Relaxed structures: TiZnMg2

Superlattices of TiZnMg2 and TiCdMg2 were built with (001) interfaces. Each has n planes of Zn and then n of Cd, and n was varied. Each stands free: its atoms and lattice relaxed, so the two kinds of layer share one in-plane lattice. The two pure crystals are given unstrained, in the same structure.

Ti2ZnCdMg4 (P4/mmm), 1 + 1 superlattice, spin-polarized, not the ground state, relaxed in HSE06 (doubtful):
{"group": "P4/mmm", "cell": {"a": 4.288, "c": 8.522}, "sites": [["Cd", "1c", 0.5, 0.5, 0], ["Mg", "4i", 0, 0.5, 0.2558], ["Ti", "1a", 0, 0, 0], ["Ti", "1b", 0, 0, 0.5], ["Zn", "1d", 0.5, 0.5, 0.5]]}

Ti2ZnCdMg4 (P4/mmm), 2 + 2 superlattice, relaxed in PBEsol:
{"group": "P4/mmm", "cell": {"a": 4.119, "c": 17.352}, "sites": [["Cd", "2h", 0.5, 0.5, 0.1277], ["Mg", "2e", 0, 0.5, 0.5], ["Mg", "2f", 0, 0.5, 0], ["Mg", "4i", 0, 0.5, 0.2561], ["Ti", "2g", 0, 0, 0.1282], ["Ti", "2g", 0, 0, 0.3781], ["Zn", "2h", 0.5, 0.5, 0.3777]]}

Ti2ZnCdMg4 (P4/mmm), 2 + 2 superlattice, relaxed in HSE06:
{"group": "P4/mmm", "cell": {"a": 4.132, "c": 17.664}, "sites": [["Cd", "2h", 0.5, 0.5, 0.1276], ["Mg", "2e", 0, 0.5, 0.5], ["Mg", "2f", 0, 0.5, 0], ["Mg", "4i", 0, 0.5, 0.2561], ["Ti", "2g", 0, 0, 0.1282], ["Ti", "2g", 0, 0, 0.3779], ["Zn", "2h", 0.5, 0.5, 0.3777]]}

TiCdMg2 (P4/mmm), relaxed in PBEsol:
{"group": "P4/mmm", "cell": {"a": 4.2, "c": 4.358}, "sites": [["Cd", "1c", 0.5, 0.5, 0], ["Mg", "2e", 0, 0.5, 0.5], ["Ti", "1a", 0, 0, 0]]}

TiCdMg2 (P4/mmm), relaxed in HSE06:
{"group": "P4/mmm", "cell": {"a": 4.206, "c": 4.448}, "sites": [["Cd", "1c", 0.5, 0.5, 0], ["Mg", "2e", 0, 0.5, 0.5], ["Ti", "1a", 0, 0, 0]]}
